Cubic RuPt7Al8 from first principles

This crystal was derived from RuAl (Pm-3m) by replacing 87.5% of the Ru by Pt in an ordered pattern.

The geometry is from r2SCAN (VASP, 450 eV cutoff) under symmetry constraints. Single-point runs followed with the hybrid HSE06 (VASP). Values from PBEsol (VASP) and the machine-learned potential PET-OMat-S follow a separate relaxation.

Computing times, on virtual CPUs of a shared Intel Xeon server
Method | k-points | One run
r2SCAN (VASP) | 5×5×5 | not given
PBEsol (VASP) | 5×5×5 | not given
v2-sregTM (VASP) | 5×5×5 | not given
LAK (VASP) | 5×5×5 | not given
HSE06 (VASP) | 6×6×6 | not given
PET-OMat-S | n/a | under 1 s on 1 CPU
PBEsol+DMFT (w2dynamics) | 6×6×6 | 7.7 min on 8 CPUs
One run is the wall time to compute the 16-atom cell from scratch, at fixed geometry with those k-points, plus any analysis of its bands, orbitals and charges, which differs between methods. HSE06 (VASP) takes its exact exchange from every second k-point along each axis. DMFT's k-points and times are for primitive cells, which can have fewer atoms, and one run covers its bands and all the iterations of its loop.

Optical values are for the mean permittivity over polarisations, from direct transitions, broadened by 0.1 eV or more, and lack excitons, local fields and phonons. They have a k-mesh of their own (8×8×8), which can leave them a few per cent off. Free electrons have Gaussian fillings of 0.2 eV here, and an assumed damping of 0.1 eV. In tests on known metals, the reflectance of orange or red light was typically 5 points off, but up to 30 in coloured ones such as copper and gold. In tests on known crystals, the index and extinction at 193 nm were typically 0.1 off, and at times 0.6. HSE06 tends to make a metal's bands too wide and its moments too large, so a GGA is often nearer to measurement. The density of states is a broadened average over interpolated bands, and can be 20% or more from the value at the Fermi level itself.

{"space_group": "Pm-3m (No. 221)", "abc_angstrom": [6.103, 6.103, 6.103], "angles": [90, 90, 90], "sites": [["Al", "8g", 0.2514, 0.2514, 0.2514], ["Pt", "1a", 0, 0, 0], ["Pt", "3d", 0, 0, 0.5], ["Pt", "3c", 0, 0.5, 0.5], ["Ru", "1b", 0.5, 0.5, 0.5]]}

Property | r2SCAN | HSE06 | PBEsol | PET-OMat-S
Formation energy (eV/atom) | −0.985 | n/a | −0.922 | −0.925
Volume per atom (Å³) | 14.20 | n/a | 14.13 | 14.54
Reflectance at 589 nm (%) | 48.9 | n/a | 45.7 | n/a
Refractive index at 589 nm | 1.80 | n/a | 2.09 | n/a
Extinction coefficient at 193 nm | 1.60 | n/a | 1.75 | n/a
Bulk modulus (GPa) | n/a | n/a | 205 | 187
Density of states within 0.4 eV of E_F (states/eV per atom) | 0.38 | 0.29 | 0.40 | n/a

It has no band gap in r2SCAN, and the states at the Fermi level are mainly Pt d and Ru d. It has none in HSE06 either. With 7×7×7 k-points in place of 5×5×5, r2SCAN gives a reflectance at 589 nm of 44.2%. Dynamical mean-field theory (PBEsol+DMFT in w2dynamics; U = 4.7 eV and J = 0.62 eV on Ru d) describes the paramagnet at 600 K. Such results depend on U and J. The paramagnet is a Fermi liquid. It has a mass enhancement of 1.1 and no large unscreened d moment.

At 0 K, PET-OMat-S finds no imaginary vibration at the zone centre.